Relaxed structures: ZrSe2

A uniaxial stress strained a sheet of ZrSe2 in its plane, at right angles to a shortest lattice vector. Positive strain is tensile. The atoms and the rest of the lattice relaxed, so that the only stress is the imposed one.

A sheet of ZrSe2, +1.5% uniaxial strain in its plane, at right angles to a shortest lattice vector, relaxed in PBEsol (VASP):
3
Lattice="0 3.7309 0 -3.2898 -1.8654 0 0 0 16.9541" pbc="T T F"
Se -1.213 1.824 6.908
Zr -2.32 -0.041 8.477
Se -0.136 -0.041 10.046

A sheet of ZrSe2, +3% uniaxial strain in its plane, at right angles to a shortest lattice vector, relaxed in PBEsol (VASP):
3
Lattice="0 3.7216 0 -3.3384 -1.8608 0 0 0 16.9541" pbc="T T F"
Se -1.223 1.82 6.919
Zr -2.354 -0.041 8.477
Se -0.147 -0.041 10.035

A sheet of ZrSe2, +6% uniaxial strain in its plane, at right angles to a shortest lattice vector, relaxed in PBEsol (VASP):
3
Lattice="0 3.7064 0 -3.4357 -1.8532 0 0 0 16.9541" pbc="T T F"
Se -1.246 1.812 6.941
Zr -2.423 -0.041 8.477
Se -0.164 -0.041 10.013

A sheet of ZrSe2, +6% uniaxial strain in its plane, at right angles to a shortest lattice vector, other dimensions held, relaxed in PBEsol (VASP):
3
Lattice="0 3.7426 0 -3.4357 -1.8713 0 0 0 16.9541" pbc="T T F"
Se -1.251 1.83 6.95
Zr -2.423 -0.041 8.477
Se -0.159 -0.041 10.004
